Relaxed structures: Au3Ag2Sn2

In Au3Ag2Sn2, one Ag atom in 8 was replaced by Mg, Cd or In. All runs used one cell of 28 atoms, in which the atoms and the lattice relaxed.

Au3Ag2Sn2 (C2/m), relaxed in PBEsol:
{"group": "C2/m", "cell": {"a": 10.002, "b": 4.165, "c": 6.554, "beta": 103.19}, "sites": [["Ag", "4i", 0.0788, 0.5, 0.7085], ["Au", "2a", 0, 0, 0], ["Au", "4i", 0.1335, 0, 0.4299], ["Sn", "4i", 0.198, 0.5, 0.1636]]}

Mg substituting for Ag in Au3Ag2Sn2 (C2/m), 1 in 8, relaxed in PBEsol:
28
Lattice="-1.982 3.8198 6.3752 -1.982 -3.8198 6.3752 11.0786 0 0.0302" pbc="T T T"
Sn 7.413 0 1.022
Mg 4.222 0 1.875
Au 0.908 0 2.701
Au 3.04 -1.899 3.575
Au 3.04 1.899 3.575
Au 8.194 0 3.699
Ag -0.656 -1.574 4.554
Ag 5.027 0 4.633
Ag -0.656 1.574 4.554
Sn 1.754 0 5.344
Sn 7.239 -2.088 5.365
Sn 7.239 2.088 5.365
Au 3.531 -1.95 6.384
Au 3.531 1.95 6.384
Au 8.739 0 6.589
Sn -0.154 -1.703 7.427
Sn -0.154 1.703 7.427
Sn 5.503 0 7.452
Ag 7.761 -2.226 8.238
Ag 2.215 0 8.181
Ag 7.761 2.226 8.238
Au 4.109 -1.911 9.167
Au 4.109 1.911 9.167
Au -1.63 0 9.259
Au 6.679 0 9.919
Ag 2.917 0 10.936
Sn -0.45 0 11.702
Au -3.606 0 12.571

Mg substituting for Ag in Au3Ag2Sn2 (C2/m), 1 in 8, relaxed in r2SCAN:
28
Lattice="-2.1346 3.8665 6.2842 -2.1346 -3.8665 6.2842 11.6668 0 -0.0526" pbc="T T T"
Au 11.598 0 -0.038
Sn 7.843 0 1.044
Mg 4.496 0 1.792
Au 0.384 0 2.734
Au 3.288 -1.899 3.485
Au 9.085 0 3.521
Au 3.288 1.899 3.485
Ag -0.64 -1.984 4.541
Ag 5.251 0 4.543
Ag -0.64 1.984 4.541
Sn 1.796 0 5.103
Sn 7.583 -1.885 5.164
Sn 7.583 1.885 5.164
Au 3.662 -1.985 6.238
Au 3.662 1.985 6.238
Au -2.071 0 6.294
Sn 5.606 0 7.339
Sn -0.232 -1.982 7.39
Sn -0.232 1.982 7.39
Ag 7.986 -1.858 8.004
Ag 2.172 0 7.955
Ag 7.986 1.858 8.004
Au 4.195 -1.946 8.962
Au -1.595 0 9.014
Au 4.195 1.946 8.962
Au 6.791 0 9.821
Ag 3.097 0 10.765
Sn -0.437 0 11.482

Cd substituting for Ag in Au3Ag2Sn2 (C2/m), 1 in 8, relaxed in PBEsol:
28
Lattice="-2.1576 3.6866 6.3731 -2.1576 -3.6866 6.3731 11.6517 0 -0.097" pbc="T T T"
Sn 7.714 0 0.947
Cd 4.507 0 1.644
Au 0.733 0 2.761
Au 3.206 -1.674 3.527
Au 3.206 1.674 3.527
Au 8.577 0 3.59
Ag 5.386 0 4.474
Ag -0.784 -1.556 4.613
Ag -0.784 1.556 4.613
Sn 7.53 -2.034 5.253
Sn 7.53 2.034 5.253
Sn 1.641 0 5.354
Au 3.732 -1.702 6.276
Au 3.732 1.702 6.276
Au 9.165 0 6.418
Sn 5.86 0 7.344
Sn -0.288 -1.655 7.494
Sn -0.288 1.655 7.494
Ag 7.993 -2.162 8.118
Ag 7.993 2.162 8.118
Ag 2.158 0 8.151
Au 4.269 -1.706 9.059
Au 4.269 1.706 9.059
Au -1.952 0 9.231
Au 6.96 0 9.858
Ag 2.865 0 10.881
Sn -0.372 0 11.463
Au -4.005 0 12.664

Cd substituting for Ag in Au3Ag2Sn2 (C2/m), 1 in 8, relaxed in r2SCAN:
28
Lattice="-2.2602 3.7969 6.3326 -2.2602 -3.7969 6.3326 11.9387 0 -0.1869" pbc="T T T"
Sn 7.956 0 0.903
Cd 4.497 0 1.642
Au 0.594 0 2.715
Au 3.286 -1.819 3.479
Au 8.97 0 3.469
Au 3.286 1.819 3.479
Ag 5.392 0 4.478
Ag -0.726 -1.713 4.585
Ag -0.726 1.713 4.585
Sn 7.715 -2.032 5.1
Sn 7.715 2.032 5.1
Sn 1.74 0 5.211
Au 3.736 -1.863 6.214
Au 9.459 0 6.206
Au 3.736 1.863 6.214
Sn 5.721 0 7.331
Sn -0.392 -1.743 7.458
Sn -0.392 1.743 7.458
Ag 8.085 -2.096 7.953
Ag 2.151 0 8.021
Ag 8.085 2.096 7.953
Au 4.228 -1.878 8.957
Au 4.228 1.878 8.957
Au -2.044 0 9.12
Au 7.067 0 9.728
Ag 2.974 0 10.753
Sn -0.446 0 11.35
Au -4.301 0 12.613

In substituting for Ag in Au3Ag2Sn2 (C2/m), 1 in 8, relaxed in PBEsol:
28
Lattice="-2.2759 3.6224 6.3572 -2.2759 -3.6224 6.3572 12.0272 0 -0.1923" pbc="T T T"
Sn 7.952 0 0.872
In 4.698 0 1.517
Au 0.648 0 2.781
Au 3.325 -1.541 3.468
Au 8.853 0 3.48
Au 3.325 1.541 3.468
Ag 5.585 0 4.407
Ag -0.843 -1.558 4.633
Ag -0.843 1.558 4.633
Sn 7.731 -1.991 5.155
Sn 7.731 1.991 5.155
Sn 1.591 0 5.342
Au 3.83 -1.584 6.203
Au 3.83 1.584 6.203
Au 9.462 0 6.265
Sn 6.046 0 7.267
Sn -0.402 -1.628 7.519
Sn -0.402 1.628 7.519
Ag 8.159 -2.114 8.005
Ag 8.159 2.114 8.005
Ag 2.116 0 8.108
Au 4.335 -1.627 8.973
Au 4.335 1.627 8.973
Au -2.161 0 9.196
Au 7.131 0 9.774
Ag 2.833 0 10.813
Sn -0.35 0 11.252
Au -4.295 0 12.681

In substituting for Ag in Au3Ag2Sn2 (C2/m), 1 in 8, relaxed in r2SCAN:
28
Lattice="-2.3599 3.7294 6.3432 -2.3599 -3.7294 6.3432 12.2486 0 -0.2715" pbc="T T T"
Sn 8.164 0 0.834
In 4.668 0 1.555
Au 0.521 0 2.742
Au 3.373 -1.706 3.432
Au 9.198 0 3.386
Au 3.373 1.706 3.432
Ag 5.551 0 4.45
Ag -0.782 -1.698 4.624
Ag -0.782 1.698 4.624
Sn 7.884 -1.99 5.033
Sn 7.884 1.99 5.033
Sn 1.703 0 5.214
Au 9.682 0 6.115
Au 3.817 -1.767 6.166
Au 3.817 1.767 6.166
Sn 5.863 0 7.289
Sn -0.507 -1.714 7.503
Sn -0.507 1.714 7.503
Ag 8.226 -2.056 7.881
Ag 8.226 2.056 7.881
Ag 2.123 0 8.008
Au 4.288 -1.821 8.915
Au 4.288 1.821 8.915
Au -2.205 0 9.139
Au 7.2 0 9.681
Ag 2.948 0 10.725
Sn -0.439 0 11.251
Au -4.529 0 12.654
